Relaxed structures: GeSi2C2Sn

Films of GeSi2C2Sn with (11-20) faces were cut to different thicknesses. Each has the bulk's composition, and bare surfaces. Indices refer to the conventional cell of the ordered crystal (P3m1). The in-plane lattice was held at the bulk's, and all atoms relaxed.

The (11-20) surface of GeSi2C2Sn (P3m1), 3.5 Å film, relaxed in LDA (GPAW):
12
Lattice="8.6899 0 0 0 5.997 0 0 0 14.7344" pbc="T T F"
Ge 5.854 4.551 5.804
C 2.51 1.103 6.643
Sn 3.601 5.365 6.921
C 8.613 2.782 7.143
Si 0.817 1.238 7.163
Si 6.846 2.953 7.345
Si 6.846 5.951 7.39
Si 0.817 4.236 7.572
C 8.613 5.781 7.591
Sn 3.601 2.366 7.813
C 2.51 4.101 8.091
Ge 5.854 1.553 8.931

The (11-20) surface of GeSi2C2Sn (P3m1), 5.2 Å film, relaxed in LDA (GPAW):
18
Lattice="8.6899 0 0 0 5.997 0 0 0 16.4688" pbc="T T F"
Ge 6.165 5.295 5.836
C 2.411 0.946 6.47
Sn 3.513 5.149 6.505
Si 0.705 1.068 6.918
Si 6.87 3.231 6.865
C 8.629 2.733 7.42
Ge 5.734 1.683 8.234
Sn 3.2 1.947 8.234
C 2.723 4.037 8.234
Si 0.897 4.135 8.234
Si 6.855 5.497 8.234
C 0.041 5.826 8.234
C 8.629 2.733 9.048
Si 0.705 1.068 9.551
Si 6.87 3.231 9.603
C 2.411 0.946 9.999
Sn 3.513 5.149 9.964
Ge 6.165 5.295 10.633

The (11-20) surface of GeSi2C2Sn (P3m1), 6.9 Å film, relaxed in LDA (GPAW):
24
Lattice="8.6899 0 0 0 5.997 0 0 0 18.2032" pbc="T T F"
Ge 6.084 5.233 5.707
C 2.429 0.973 6.554
Si 6.967 3.22 6.648
Sn 3.487 5.173 6.654
C 8.681 2.815 7.004
Si 0.745 1.143 7.083
Si 6.862 5.699 8.05
Ge 5.882 1.833 8.165
Sn 3.329 2.034 8.153
Si 0.71 3.984 8.229
C 2.566 4.021 8.221
C 0.054 5.85 8.24
Si 0.71 0.985 9.975
C 2.566 1.023 9.982
C 0.054 2.852 9.964
Ge 5.882 4.831 10.038
Sn 3.329 5.033 10.05
Si 6.862 2.701 10.153
Si 0.745 4.142 11.12
C 8.681 5.814 11.199
Sn 3.487 2.175 11.55
Si 6.967 0.222 11.555
C 2.429 3.971 11.649
Ge 6.084 2.234 12.496
